Relaxed structures: VSi3C4

One point defect at a time was put into VSi3C4: C vacancy (site 2 of 4); Si vacancy (site 2 of 3). The perfect cell has 32 atoms. Its lattice was held, and the atoms relaxed.

A neutral C vacancy (site 2 of 4) in VSi3C4 (P3m1), 32-atom cell, spin-polarized, relaxed in PBE:
{"group": "P3m1", "cell": {"a": 6.199, "c": 10.372}, "sites": [["C", "1b", "1/3", "2/3", 0.0019], ["C", "1b", "1/3", "2/3", 0.4887], ["C", "1c", "2/3", "1/3", 0.2451], ["C", "3d", 0.0036, 0.5018, 0.7579], ["C", "3d", 0.1662, 0.3323, 0.246], ["C", "3d", 0.3297, 0.1648, 0.4923], ["C", "3d", 0.3301, 0.165, 0.998], ["Si", "1b", "1/3", "2/3", 0.3053], ["Si", "1b", "1/3", "2/3", 0.8177], ["Si", "1c", "2/3", "1/3", 0.0587], ["Si", "3d", 0.1665, 0.3329, 0.0616], ["Si", "3d", 0.3329, 0.1665, 0.3086], ["Si", "3d", 0.3337, 0.1668, 0.8122], ["V", "1a", 0, 0, 0.5956], ["V", "3d", 0.5003, 0.0005, 0.5634]]}

A neutral Si vacancy (site 2 of 3) in VSi3C4 (P3m1), 32-atom cell, spin-polarized, relaxed in PBE:
{"group": "P3m1", "cell": {"a": 6.199, "c": 10.372}, "sites": [["C", "1a", 0, 0, 0.7579], ["C", "1b", "1/3", "2/3", 0.0044], ["C", "1b", "1/3", "2/3", 0.5095], ["C", "1c", "2/3", "1/3", 0.2456], ["C", "3d", 0.0009, 0.5004, 0.7585], ["C", "3d", 0.1459, 0.2918, 0.2399], ["C", "3d", 0.3318, 0.1659, 0.4917], ["C", "3d", 0.3349, 0.1674, 0.9986], ["Si", "1b", "1/3", "2/3", 0.8176], ["Si", "1c", "2/3", "1/3", 0.0603], ["Si", "3d", 0.1652, 0.3303, 0.0609], ["Si", "3d", 0.3346, 0.1673, 0.816], ["Si", "3d", 0.3384, 0.1692, 0.3099], ["V", "1a", 0, 0, 0.5662], ["V", "3d", 0.0031, 0.5015, 0.5658]]}
